Relaxed structures: ScSbNi2O6

In ScSbNi2O6, every Ni atom was replaced by Cr, Mn, Fe or Co. Each began in the structure of ScSbNi2O6, and the atoms and the lattice relaxed within its symmetry.

ScSbNi2O6 (R3), spin-polarized, not the ground state, relaxed in HISS:
{"group": "R3", "cell": {"a": 5.145, "c": 13.971}, "sites": [["Ni", "3a", 0, 0, 0.0007], ["Ni", "3a", 0, 0, 0.5052], ["O", "9b", 0.002, 0.7067, 0.3964], ["O", "9b", 0.0109, 0.3637, 0.5685], ["Sb", "3a", 0, 0, 0.3031], ["Sc", "3a", 0, 0, 0.7968]]}

ScSbCr2O6 (R3), spin-polarized, not the ground state, relaxed in PBEsol:
{"group": "R3", "cell": {"a": 5.315, "c": 13.355}, "sites": [["Cr", "3a", 0, 0, 0.4993], ["Cr", "3a", 0, 0, 0.9979], ["O", "9b", 0.0218, 0.4256, 0.7617], ["O", "9b", 0.0243, 0.6333, 0.2625], ["Sb", "3a", 0, 0, 0.7196], ["Sc", "3a", 0, 0, 0.2105]]}

ScSbCr2O6 (R3), spin-polarized, not the ground state, relaxed in HSE06:
{"group": "R3", "cell": {"a": 5.325, "c": 13.53}, "sites": [["Cr", "3a", 0, 0, 0], ["Cr", "3a", 0, 0, 0.5007], ["O", "9b", 0.0589, 0.6988, 0.0695], ["O", "9b", 0.0954, 0.3552, 0.5713], ["Sb", "3a", 0, 0, 0.2853], ["Sc", "3a", 0, 0, 0.7918]]}

ScSbCr2O6 (R3), spin-polarized, not the ground state, relaxed in HISS:
{"group": "R3", "cell": {"a": 5.318, "c": 13.476}, "sites": [["Cr", "3a", 0, 0, 0.0002], ["Cr", "3a", 0, 0, 0.4988], ["O", "9b", 0.0218, 0.4311, 0.7618], ["O", "9b", 0.0288, 0.6343, 0.2646], ["Sb", "3a", 0, 0, 0.7135], ["Sc", "3a", 0, 0, 0.208]]}

ScSbMn2O6 (R3), spin-polarized, not the ground state, relaxed in r2SCAN:
{"group": "R3", "cell": {"a": 5.341, "c": 14.045}, "sites": [["Mn", "3a", 0, 0, 0.0163], ["Mn", "3a", 0, 0, 0.5198], ["O", "9b", 0.0049, 0.3783, 0.5632], ["O", "9b", 0.0259, 0.7211, 0.392], ["Sb", "3a", 0, 0, 0.3016], ["Sc", "3a", 0, 0, 0.7969]]}

ScSbMn2O6 (R3), spin-polarized, not the ground state, relaxed in PBEsol:
{"group": "R3", "cell": {"a": 5.324, "c": 14.012}, "sites": [["Mn", "3a", 0, 0, 0.4796], ["Mn", "3a", 0, 0, 0.9826], ["O", "9b", 0.0424, 0.3408, 0.7707], ["O", "9b", 0.0502, 0.6891, 0.2745], ["Sb", "3a", 0, 0, 0.6988], ["Sc", "3a", 0, 0, 0.2031]]}

ScSbMn2O6 (R3), spin-polarized, not the ground state, relaxed in HSE06:
{"group": "R3", "cell": {"a": 5.338, "c": 14.047}, "sites": [["Mn", "3a", 0, 0, 0.0157], ["Mn", "3a", 0, 0, 0.5194], ["O", "9b", 0.0039, 0.3799, 0.5635], ["O", "9b", 0.028, 0.7231, 0.392], ["Sb", "3a", 0, 0, 0.3019], ["Sc", "3a", 0, 0, 0.797]]}

ScSbMn2O6 (R3), spin-polarized, not the ground state, relaxed in HISS:
{"group": "R3", "cell": {"a": 5.321, "c": 13.974}, "sites": [["Mn", "3a", 0, 0, 0.4802], ["Mn", "3a", 0, 0, 0.9833], ["O", "9b", 0.0474, 0.3355, 0.77], ["O", "9b", 0.0585, 0.696, 0.2752], ["Sb", "3a", 0, 0, 0.6981], ["Sc", "3a", 0, 0, 0.2026]]}

ScSbFe2O6 (R3), spin-polarized, not the ground state, relaxed in PBEsol:
{"group": "R3", "cell": {"a": 5.256, "c": 14.02}, "sites": [["Fe", "3a", 0, 0, 0.4891], ["Fe", "3a", 0, 0, 0.993], ["O", "9b", 0.0002, 0.7009, 0.6043], ["O", "9b", 0.0276, 0.3548, 0.7672], ["Sb", "3a", 0, 0, 0.7], ["Sc", "3a", 0, 0, 0.2032]]}

ScSbCo2O6 (R3), spin-polarized, not the ground state, relaxed in PBEsol:
{"group": "R3", "cell": {"a": 5.185, "c": 13.999}, "sites": [["Co", "3a", 0, 0, 0.0027], ["Co", "3a", 0, 0, 0.5085], ["O", "9b", 0.0112, 0.3166, 0.9004], ["O", "9b", 0.0357, 0.6696, 0.063], ["Sb", "3a", 0, 0, 0.3021], ["Sc", "3a", 0, 0, 0.7969]]}

ScSbCo2O6 (R3), spin-polarized, not the ground state, relaxed in HSE06:
{"group": "R3", "cell": {"a": 5.225, "c": 14.026}, "sites": [["Co", "3a", 0, 0, 0.0084], ["Co", "3a", 0, 0, 0.5124], ["O", "9b", 0.0095, 0.368, 0.5661], ["O", "9b", 0.011, 0.7109, 0.3942], ["Sb", "3a", 0, 0, 0.3021], ["Sc", "3a", 0, 0, 0.7963]]}

ScSbCo2O6 (R3), spin-polarized, not the ground state, relaxed in HISS:
{"group": "R3", "cell": {"a": 5.206, "c": 13.965}, "sites": [["Co", "3a", 0, 0, 0.4872], ["Co", "3a", 0, 0, 0.9909], ["O", "9b", 0.035, 0.3409, 0.7672], ["O", "9b", 0.0458, 0.6784, 0.2729], ["Sb", "3a", 0, 0, 0.6978], ["Sc", "3a", 0, 0, 0.2033]]}

ScSbFe2O6 (R3), held on the lattice of ScSbNi2O6, spin-polarized, relaxed in r2SCAN:
{"group": "R3", "cell": {"a": 5.166, "c": 14.039}, "sites": [["Fe", "3a", 0, 0, 0.4888], ["Fe", "3a", 0, 0, 0.9948], ["O", "9b", 0.0305, 0.3435, 0.7669], ["O", "9b", 0.0394, 0.6739, 0.2722], ["Sb", "3a", 0, 0, 0.6978], ["Sc", "3a", 0, 0, 0.2008]]}

ScSbFe2O6 (R3), held on the lattice of ScSbNi2O6, spin-polarized, relaxed in PBEsol:
{"group": "R3", "cell": {"a": 5.148, "c": 13.998}, "sites": [["Fe", "3a", 0, 0, 0.0064], ["Fe", "3a", 0, 0, 0.5092], ["O", "9b", 0.0005, 0.7006, 0.3958], ["O", "9b", 0.0083, 0.3139, 0.8997], ["Sb", "3a", 0, 0, 0.3006], ["Sc", "3a", 0, 0, 0.7976]]}
